Relaxed structures: In8P3As5

In In8P3As5, one In atom in 16 (site 6 of 6) was replaced by Hg or Pb. All runs used one cell of 32 atoms, in which the atoms and the lattice relaxed.

In8P3As5 (Cm), relaxed in r2SCAN:
{"group": "Cm", "cell": {"a": 14.782, "b": 8.531, "c": 7.383, "beta": 109.49}, "sites": [["As", "2a", 0.0007, 0.5, 0.0012], ["As", "2a", 0.2488, 0, 0.4979], ["As", "2a", 0.2504, 0.5, 0.5008], ["As", "4b", 0.2496, 0.2505, 0.9999], ["In", "2a", 0.059, 0, 0.3703], ["In", "2a", 0.0606, 0.5, 0.382], ["In", "2a", 0.3125, 0, 0.8748], ["In", "2a", 0.3161, 0.5, 0.8772], ["In", "4b", 0.0602, 0.2452, 0.8707], ["In", "4b", 0.3159, 0.2497, 0.3774], ["P", "2a", 0.0001, 0, 0.9997], ["P", "4b", 0.0003, 0.2482, 0.5]]}

In8P3As5 (Cm), relaxed in PBEsol:
{"group": "Cm", "cell": {"a": 14.741, "b": 8.499, "c": 7.352, "beta": 109.48}, "sites": [["As", "2a", 0.0007, 0.5, 0.0012], ["As", "2a", 0.2486, 0, 0.4976], ["As", "2a", 0.2502, 0.5, 0.5006], ["As", "4b", 0.2494, 0.2506, 0.9998], ["In", "2a", 0.0589, 0, 0.3702], ["In", "2a", 0.0605, 0.5, 0.3824], ["In", "2a", 0.3127, 0, 0.875], ["In", "2a", 0.3164, 0.5, 0.8774], ["In", "4b", 0.0601, 0.245, 0.8705], ["In", "4b", 0.3162, 0.2497, 0.3778], ["P", "2a", 0.0001, 0, 0.9997], ["P", "4b", 0.0003, 0.2481, 0.4999]]}

In8P3As5 (Cm), relaxed in r2SCAN+rVV10:
{"group": "Cm", "cell": {"a": 14.723, "b": 8.497, "c": 7.352, "beta": 109.49}, "sites": [["As", "2a", 0.0008, 0.5, 0.0013], ["As", "2a", 0.2487, 0, 0.4978], ["As", "2a", 0.2503, 0.5, 0.5007], ["As", "4b", 0.2496, 0.2505, 0.9999], ["In", "2a", 0.059, 0, 0.3703], ["In", "2a", 0.0606, 0.5, 0.3821], ["In", "2a", 0.3125, 0, 0.8749], ["In", "2a", 0.3161, 0.5, 0.8772], ["In", "4b", 0.0602, 0.2452, 0.8707], ["In", "4b", 0.3159, 0.2497, 0.3775], ["P", "2a", 0.0001, 0, 0.9997], ["P", "4b", 0.0003, 0.2481, 0.5]]}

Hg substituting for In (site 6 of 6) in In8P3As5 (Cm), 1 in 16, relaxed in r2SCAN:
32
Lattice="-0.0002 -8.4667 -0.0026 -7.4148 -4.2335 0.0076 4.9599 -0.0042 -13.9599" pbc="T T T"
P 4.945 -8.47 -13.957
As 1.221 -10.587 -13.938
As 4.949 -4.242 -13.943
In -2.489 -4.245 -11.362
In -2.492 -8.458 -11.278
In 1.292 -6.35 -11.328
Hg 1.398 -2.122 -11.329
As 0.019 -8.495 -10.463
P 3.718 -6.368 -10.473
As 0.001 -4.21 -10.486
P -3.661 -6.335 -10.439
In -3.725 -10.624 -7.885
In 0.06 -8.461 -7.858
In -3.712 -6.309 -7.884
In 0.009 -4.24 -7.878
As -1.238 -10.58 -6.982
P 2.475 -8.47 -6.984
As -1.237 -6.356 -6.961
As 2.477 -4.231 -6.974
In -4.983 -4.235 -4.394
In -4.988 -8.468 -4.314
In -1.181 -6.35 -4.34
In -1.186 -2.12 -4.349
As -2.474 -8.467 -3.484
P 1.236 -6.368 -3.491
As -2.489 -4.237 -3.506
P 1.235 -2.102 -3.484
In -6.199 -10.626 -0.9
In -2.433 -8.492 -0.86
In -6.211 -6.313 -0.889
In -2.481 -4.213 -0.88
As -3.72 -6.356 0.003

Hg substituting for In (site 6 of 6) in In8P3As5 (Cm), 1 in 16, relaxed in PBEsol:
32
Lattice="0.0002 -8.4174 -0.0036 -7.3891 -4.2085 0.0136 4.955 -0.006 -13.9113" pbc="T T T"
As 1.226 -10.527 -13.873
P 4.939 -8.423 -13.907
As 1.247 -6.327 -13.904
As 4.942 -4.221 -13.891
In 1.298 -6.314 -11.286
In -2.468 -4.222 -11.316
Hg 1.411 -2.11 -11.286
In -2.472 -8.409 -11.228
As 0.016 -4.175 -10.452
As 0.034 -8.459 -10.429
P -3.643 -6.298 -10.397
P 3.715 -6.333 -10.437
In -3.705 -10.564 -7.855
In -3.693 -6.271 -7.852
In 0.015 -4.216 -7.855
In 0.069 -8.41 -7.834
As -1.228 -10.518 -6.956
P 2.471 -8.421 -6.961
As -1.228 -6.32 -6.935
As 2.472 -4.207 -6.949
In -4.963 -4.211 -4.376
In -4.969 -8.418 -4.293
In -1.17 -6.313 -4.325
In -1.176 -2.108 -4.333
As -2.464 -8.418 -3.47
P 1.235 -6.332 -3.478
As -2.48 -4.213 -3.491
P 1.232 -2.09 -3.469
In -6.176 -10.566 -0.894
In -2.421 -8.446 -0.858
In -6.19 -6.275 -0.881
In -2.472 -4.186 -0.878

Hg substituting for In (site 6 of 6) in In8P3As5 (Cm), 1 in 16, relaxed in r2SCAN+rVV10:
32
Lattice="-0.0002 -8.4373 -0.0025 -7.3809 -4.2188 0.0046 4.9316 -0.004 -13.901" pbc="T T T"
As 1.207 -10.549 -13.879
P 4.916 -8.441 -13.898
As 1.227 -6.339 -13.897
As 4.92 -4.227 -13.883
In 1.276 -6.328 -11.278
In -2.481 -4.228 -11.317
Hg 1.393 -2.115 -11.281
In -2.484 -8.431 -11.232
As 0.017 -8.471 -10.424
P -3.643 -6.313 -10.396
P 3.695 -6.346 -10.43
As -0.001 -4.191 -10.447
In -3.711 -10.587 -7.855
In -3.698 -6.288 -7.851
In 0.056 -8.432 -7.829
In 0.005 -4.224 -7.849
As -1.236 -10.543 -6.954
P 2.46 -8.44 -6.955
As -1.233 -6.334 -6.933
As 2.463 -4.217 -6.944
In -4.962 -4.221 -4.379
In -4.967 -8.438 -4.299
In -1.177 -6.328 -4.323
In -1.183 -2.112 -4.332
As -2.465 -8.437 -3.471
P 1.23 -6.345 -3.475
As -2.48 -4.223 -3.493
P 1.228 -2.095 -3.468
In -6.173 -10.589 -0.898
In -2.425 -8.462 -0.857
In -6.183 -6.291 -0.888
In -2.473 -4.199 -0.877

Pb substituting for In (site 6 of 6) in In8P3As5 (Cm), 1 in 16, relaxed in r2SCAN:
32
Lattice="-0.0004 -8.5704 -0.0002 -7.4315 -4.2855 -0.0027 4.9493 -0.0002 -13.9961" pbc="T T T"
As -2.477 -8.571 -13.995
In 1.295 -6.426 -11.373
In -2.53 -4.277 -11.423
In -2.534 -8.577 -11.337
Pb 1.273 -2.148 -11.348
P -3.714 -10.729 -10.498
P -3.608 -6.41 -10.451
As -0.073 -4.377 -10.465
As -0.051 -8.484 -10.444
In -3.742 -10.754 -7.901
In -3.723 -6.386 -7.874
In 0.044 -8.563 -7.821
In -0.005 -4.295 -7.837
As -1.248 -10.709 -6.999
As -4.946 -8.57 -6.993
As -1.243 -6.434 -6.964
P -4.95 -4.285 -7
In -1.196 -6.426 -4.35
In -4.996 -4.285 -4.408
In -1.195 -2.144 -4.358
In -5.002 -8.571 -4.33
As -2.476 -8.569 -3.509
P -6.191 -6.412 -3.505
P 1.237 -6.443 -3.514
As -2.49 -4.287 -3.529
In -6.24 -10.754 -0.937
In -2.422 -8.555 -0.886
In -6.221 -6.388 -0.916
In -2.469 -4.301 -0.903
As -3.727 -10.709 -0.117
P -0.001 -8.571 -0.009
As -3.725 -6.432 -0.01

Pb substituting for In (site 6 of 6) in In8P3As5 (Cm), 1 in 16, relaxed in PBEsol:
32
Lattice="-0.0003 -8.5349 -0.0002 -7.3991 -4.2677 -0.0016 4.9297 -0.0001 -13.9368" pbc="T T T"
As -2.46 -8.535 -13.935
In -2.522 -4.258 -11.379
In -2.527 -8.542 -11.289
In 1.299 -6.399 -11.328
Pb 1.265 -2.14 -11.294
P -3.694 -10.685 -10.451
As -0.05 -8.447 -10.402
P -3.599 -6.382 -10.41
As -0.073 -4.361 -10.421
In -3.727 -10.712 -7.868
In 0.049 -8.528 -7.787
In -3.71 -6.357 -7.843
In -0.002 -4.276 -7.801
As -1.243 -10.664 -6.969
As -4.921 -8.534 -6.961
P -4.926 -4.267 -6.968
As -1.239 -6.408 -6.937
In -4.975 -4.266 -4.389
In -4.983 -8.536 -4.307
In -1.188 -6.399 -4.33
In -1.187 -2.136 -4.337
As -2.465 -8.535 -3.493
P -6.161 -6.385 -3.491
P 1.235 -6.417 -3.498
As -2.48 -4.267 -3.512
In -6.212 -10.711 -0.931
In -2.408 -8.519 -0.88
In -6.195 -6.359 -0.915
In -2.456 -4.283 -0.896
As -3.709 -10.664 -0.104
As -3.71 -6.406 -0.013
P 0.002 0 -0.011

Pb substituting for In (site 6 of 6) in In8P3As5 (Cm), 1 in 16, relaxed in r2SCAN+rVV10:
32
Lattice="-0.0017 -8.5345 0.0005 -7.4009 -4.2687 -0.0023 4.9286 0.0018 -13.9366" pbc="T T T"
As -2.468 -8.532 -13.934
In -2.523 -4.255 -11.376
In -2.523 -8.54 -11.288
In 1.29 -6.4 -11.326
Pb 1.268 -2.147 -11.297
P -3.7 -10.681 -10.452
As -0.048 -8.452 -10.402
P -3.591 -6.379 -10.406
As -0.078 -4.364 -10.419
In -3.728 -10.709 -7.867
In 0.044 -8.527 -7.789
In -3.708 -6.358 -7.84
In -0.006 -4.277 -7.802
As -1.245 -10.663 -6.969
As -4.926 -8.533 -6.963
P -4.929 -4.267 -6.97
As -1.239 -6.408 -6.934
In -4.975 -4.267 -4.389
In -4.983 -8.535 -4.311
In -1.192 -6.4 -4.329
In -1.19 -2.135 -4.339
As -2.468 -8.534 -3.493
P -6.165 -6.385 -3.491
P 1.232 -6.415 -3.499
As -2.481 -4.268 -3.514
In -6.216 -10.708 -0.931
In -2.414 -8.518 -0.881
In -6.196 -6.361 -0.912
In -2.459 -4.281 -0.898
As -3.713 -10.662 -0.113
P -0.002 -8.533 -0.01
As -3.712 -6.404 -0.01
